Computed properties of Ba4SiGeO4Se4 (Pm)

Ba4SiGeO4Se4 was modelled from Ba2SiS2Se2 (P21/m) by replacing 50% of the Si by Ge in an ordered pattern, then replacing S by O.

Method
Our DFT code relaxed the cell in r2SCAN, with our DFT code's soft PAW datasets, plane waves to 500 eV, Gaussian smearing of 0.02 eV. That geometry also served for the hybrid HSE06 (our DFT code). A copy was also relaxed with PBEsol (our DFT code).

Computing times, on virtual CPUs of a shared AMD EPYC server
Method | k-points | One run
r2SCAN (our DFT code) | 4×4×3 | 2.8 min on 1 CPU
PBEsol (our DFT code) | 4×4×3 | 1.8 min on 1 CPU
r2SCAN+rVV10 (our DFT code) | 4×4×3 | 66 s on 1 CPU
HSE06 (our DFT code) | 2×2×2 | 65 s on 1 CPU
One run is the wall time to compute the 14-atom cell from scratch, at fixed geometry with those k-points, plus any analysis of its bands, orbitals and charges, which differs between methods.

Structure
Monoclinic, Pm (No. 6), with a = 6.766 Å, b = 6.294 Å, c = 8.144 Å, β = 107.6°
Ge 1b (0.777, 1/2, 0.197)
Si 1a (0.210, 0, 0.799)
O 2c (0.063, 0.211, 0.760), 2c (0.946, 0.277, 0.244)
Se 1b (0.604, 1/2, 0.404), 1a (0.393, 0, 0.606), 1b (0.625, 1/2, 0.899), 1a (0.378, 0, 0.087)
Ba 1b (0.189, 1/2, 0.037), 1a (0.813, 0, 0.966), 1b (0.191, 1/2, 0.552), 1a (0.802, 0, 0.445)

Stability
At 0 K, r2SCAN finds no imaginary vibration at the zone centre.

Properties
Band gap (eV): r2SCAN gives 2.54, HSE06 gives 3.14, PBEsol gives 1.88
Formation energy (eV/atom): r2SCAN gives −2.304, PBEsol gives −2.108
Volume per atom (Å³): r2SCAN gives 23.61, PBEsol gives 22.67
Mean static permittivity: r2SCAN gives 11.7, PBEsol gives 12.5
Bulk modulus (GPa): PBEsol gives 43
Harmonic-mean electron mass (m_e): r2SCAN gives 0.497, PBEsol gives 0.452

In r2SCAN the gap is nearly direct; the valence edge is mainly Se p. VdW-DF2 in the program VASP disagrees on the volume per atom, giving 25.42 Å³.